Relaxed structures: Co2Ga2Ge

Films of Co2Ga2Ge with (10-10) faces were cut to different thicknesses. Each has the bulk's composition, and bare surfaces. Indices refer to the conventional cell of the ordered crystal (P-3m1). The in-plane lattice was held at the bulk's, and all atoms relaxed.

Co2Ga2Ge (P-3m1), relaxed in PBEsol:
{"group": "P-3m1", "cell": {"a": 3.945, "c": 4.898}, "sites": [["Co", "2d", "1/3", "2/3", 0.1367], ["Ga", "2d", "1/3", "2/3", 0.6334], ["Ge", "1a", 0, 0, 0]]}

The (10-10) surface of Co2Ga2Ge (P-3m1), 3.4 Å film, relaxed in r2SCAN:
5
Lattice="3.9532 0 0 0 4.9068 0 0 0 15.2771" pbc="T T F"
Ga 0 3.071 6.437
Co 0 0.705 6.673
Ge 1.977 0 7.639
Co 0 4.202 8.604
Ga 0 1.836 8.84

The (10-10) surface of Co2Ga2Ge (P-3m1), 3.4 Å film, relaxed in PBEsol:
5
Lattice="3.9445 0 0 0 4.8981 0 0 0 15.2771" pbc="T T F"
Ga 0 3.066 6.425
Co 0 0.719 6.684
Ge 1.972 0 7.639
Co 0 4.179 8.594
Ga 0 1.832 8.852

The (10-10) surface of Co2Ga2Ge (P-3m1), 6.8 Å film, relaxed in r2SCAN:
10
Lattice="3.9532 0 0 0 4.9068 0 0 0 18.6927" pbc="T T F"
Ga 0 3.107 6.542
Co 0 0.706 6.599
Ge 1.977 0.182 7.579
Co 0 4.231 8.774
Ga 0 1.778 8.864
Ga 1.977 3.129 9.829
Co 1.977 0.676 9.919
Ge 0 4.725 11.114
Co 1.977 4.201 12.094
Ga 1.977 1.8 12.151

The (10-10) surface of Co2Ga2Ge (P-3m1), 6.8 Å film, relaxed in PBEsol:
10
Lattice="3.9445 0 0 0 4.8981 0 0 0 18.6927" pbc="T T F"
Ga 0 3.108 6.548
Co 0 0.719 6.61
Ge 1.972 0.184 7.578
Co 0 4.227 8.775
Ga 0 1.775 8.875
Ga 1.972 3.123 9.817
Co 1.972 0.671 9.918
Ge 0 4.714 11.114
Ga 1.972 1.79 12.145
Co 1.972 4.179 12.083

The (10-10) surface of Co2Ga2Ge (P-3m1), 10.2 Å film, relaxed in r2SCAN:
15
Lattice="3.9532 0 0 0 4.9068 0 0 0 22.1084" pbc="T T F"
Ga 0 3.11 6.506
Co 0 0.706 6.602
Ge 1.977 0.149 7.572
Ga 0 1.803 8.823
Co 0 4.235 8.769
Co 1.977 0.671 9.916
Ga 1.977 3.122 9.898
Ge 0 0 11.054
Ga 1.977 1.784 12.21
Co 1.977 4.236 12.193
Co 0 0.672 13.339
Ga 0 3.104 13.286
Ge 1.977 4.758 14.536
Co 0 4.201 15.506
Ga 0 1.797 15.603

The (10-10) surface of Co2Ga2Ge (P-3m1), 10.2 Å film, relaxed in PBEsol:
15
Lattice="3.9445 0 0 0 4.8981 0 0 0 22.1084" pbc="T T F"
Ga 0 3.11 6.509
Co 0 0.719 6.615
Ge 1.972 0.148 7.575
Ga 0 1.803 8.833
Co 0 4.231 8.774
Co 1.972 0.668 9.918
Ga 1.972 3.118 9.901
Ge 0 0 11.054
Ga 1.972 1.78 12.207
Co 1.972 4.23 12.19
Co 0 0.667 13.335
Ga 0 3.095 13.275
Ge 1.972 4.75 14.533
Co 0 4.179 15.494
Ga 0 1.788 15.599

The (10-10) surface of Co2Ga2Ge (P-3m1), 13.7 Å film, relaxed in r2SCAN:
20
Lattice="3.9532 0 0 0 4.9068 0 0 0 25.524" pbc="T T F"
Ga 0 3.11 6.52
Co 0 0.709 6.594
Ge 1.977 0.163 7.567
Ga 0 1.797 8.829
Co 0 4.23 8.763
Co 1.977 0.67 9.914
Ga 1.977 3.128 9.885
Ge 0 4.888 11.051
Ga 1.977 1.804 12.185
Co 1.977 4.24 12.193
Co 0 0.667 13.331
Ga 0 3.103 13.339
Ge 1.977 0.018 14.473
Ga 0 1.779 15.639
Co 0 4.237 15.61
Ga 1.977 3.11 16.695
Co 1.977 0.677 16.761
Ge 0 4.744 17.957
Co 1.977 4.198 18.93
Ga 1.977 1.797 19.004

The (10-10) surface of Co2Ga2Ge (P-3m1), 13.7 Å film, relaxed in PBEsol:
20
Lattice="3.9445 0 0 0 4.8981 0 0 0 25.524" pbc="T T F"
Ga 0 3.111 6.531
Co 0 0.723 6.612
Ge 1.972 0.164 7.574
Ga 0 1.797 8.846
Co 0 4.228 8.771
Co 1.972 0.668 9.92
Ga 1.972 3.124 9.89
Ge 0 4.88 11.057
Ga 1.972 1.802 12.185
Co 1.972 4.233 12.194
Co 0 0.666 13.33
Ga 0 3.096 13.339
Ge 1.972 0.018 14.467
Ga 0 1.774 15.634
Co 0 4.23 15.604
Ga 1.972 3.101 16.678
Co 1.972 0.67 16.753
Ge 0 4.734 17.95
Co 1.972 4.175 18.912
Ga 1.972 1.787 18.993
